Crystal record: HfTiNbIn (P4mm)

HfTiNbIn was modelled from HfTiNbSn (P4mm) by replacing Sn by In.

Our DFT code relaxed the cell in r2SCAN, with our DFT code's soft PAW datasets, plane waves to 500 eV, Gaussian smearing of 0.1 eV. A copy was also relaxed with the hybrid HSE06 (our DFT code), PBEsol (our DFT code) and the machine-learned potential MACE-MPA-0.

Computing times, on virtual CPUs of a shared AMD EPYC server
Method | k-points | One run
r2SCAN (our DFT code) | 11×11×6 | 57 s on 1 CPU
r2SCAN (VASP) | 11×11×6 | not given
PBEsol (our DFT code) | 11×11×6 | 27 s on 1 CPU
HLE17 (VASP) | 11×11×6 | not given
r2SCAN+SOC (our DFT code) | 11×11×6 | 1.9 min on 1 CPU
HSE06 (our DFT code) | 9×9×5 | 48 s on 4 CPUs
MACE-MPA-0 | n/a | 1.1 s on 1 CPU
One run is the wall time to compute the 4-atom cell from scratch, at fixed geometry with those k-points, plus any analysis of its bands, orbitals and charges, which differs between methods.

HSE06 tends to make a metal's bands too wide and its moments too large, so a GGA is often nearer to measurement. The density of states is a broadened average over interpolated bands, and can be 20% or more from the value at the Fermi level itself.

{"space_group": "P4mm (No. 99)", "abc_angstrom": [3.432, 3.432, 6.672], "angles": [90, 90, 90], "sites": [["Ti", "1a", 0, 0, 0.4628], ["Nb", "1b", 0.5, 0.5, 0.2488], ["In", "1b", 0.5, 0.5, 0.7187], ["Hf", "1a", 0, 0, 0.0066]]}

At 0 K, r2SCAN finds no imaginary vibration at the zone centre.

Property | Method and value
Formation energy (eV/atom) | r2SCAN gives −0.184, HSE06 gives −0.166, PBEsol gives −0.164, MACE-MPA-0 gives −0.149
Volume per atom (Å³) | r2SCAN gives 19.65, HSE06 gives 19.72, PBEsol gives 19.06, MACE-MPA-0 gives 19.86
Bulk modulus (GPa) | HSE06 gives 117, PBEsol gives 118, MACE-MPA-0 gives 109
Density of states at E_F (states/eV per atom) | r2SCAN gives 0.91, HSE06 gives 0.65, PBEsol gives 0.94
Shear modulus (GPa) | HSE06 gives 55, PBEsol gives 49, MACE-MPA-0 gives 42
Debye temperature from elasticity (K) | HSE06 gives 302, PBEsol gives 285, MACE-MPA-0 gives 266

It has no band gap in r2SCAN, and the states at the Fermi level are mainly Ti d, Nb d and Hf d. It has none in HSE06 either.